Computed properties of BaPdGe (P213)

The starting structure is a calculated one, made by putting other elements into a structure from the Materials Project or the Crystallography Open Database and relaxing it with the learned potential PET-OMat.

Our DFT code relaxed the cell in r2SCAN, with our DFT code's soft PAW datasets, plane waves to 500 eV, Gaussian smearing of 0.1 eV. That geometry also served for the hybrid HSE06 (our DFT code). A copy was also relaxed with PBEsol (our DFT code).

Computing times, on virtual CPUs of a shared AMD EPYC server
Method | k-points | One run
r2SCAN (our DFT code) | 5×5×5 | 76 s on 1 CPU
r2SCAN (VASP) | 5×5×5 | not given
PBEsol (our DFT code) | 5×5×5 | 39 s on 1 CPU
TASK (VASP) | 5×5×5 | not given
r2SCAN+SOC (our DFT code) | 5×5×5 | 1.7 min on 2 CPUs
HISS (our DFT code) | 5×5×5 | 68 s on 8 CPUs
HSE06 (our DFT code) | 5×5×5 | 61 s on 8 CPUs
One run is the wall time to compute the 12-atom cell from scratch, at fixed geometry with those k-points, plus any analysis of its bands, orbitals and charges, which differs between methods.

HSE06 tends to make a metal's bands too wide and its moments too large, so a GGA is often nearer to measurement. The density of states is a broadened average over interpolated bands, and can be 20% or more from the value at the Fermi level itself.

The crystal is cubic (P213). Its primitive cell in extended XYZ format, in Å:
12
Lattice="6.8068 0 0 0 6.8068 0 0 0 6.8068" pbc="T T T"
Ge 2.783 2.783 2.783
Ge 0.62 4.024 6.186
Ge 6.186 0.62 4.024
Ge 4.024 6.186 0.62
Pd 5.734 5.734 5.734
Pd 4.477 1.073 2.33
Pd 2.33 4.477 1.073
Pd 1.073 2.33 4.477
Ba 0.768 0.768 0.768
Ba 2.635 6.038 4.172
Ba 4.172 2.635 6.038
Ba 6.038 4.172 2.635

At 0 K, PBEsol finds no imaginary vibration at the zone centre.

Property | Method and value
Formation energy (eV/atom) | r2SCAN gives −0.827, PBEsol gives −0.775
Volume per atom (Å³) | r2SCAN gives 26.28, PBEsol gives 25.46
Bulk modulus (GPa) | PBEsol gives 64
Density of states within 0.4 eV of E_F (states/eV per atom) | r2SCAN gives 0.32, HSE06 gives 0.25, PBEsol gives 0.33
Shear modulus (GPa) | PBEsol gives 21

It has no band gap in r2SCAN. It has none in HISS or HSE06 either.

The measured lattice constant a is 6.7709 Å (Stein et al., 2018), while r2SCAN gives 6.807 Å. The measured volume per atom is 25.87 Å³ (Stein et al., 2018), while r2SCAN gives 26.28 Å³.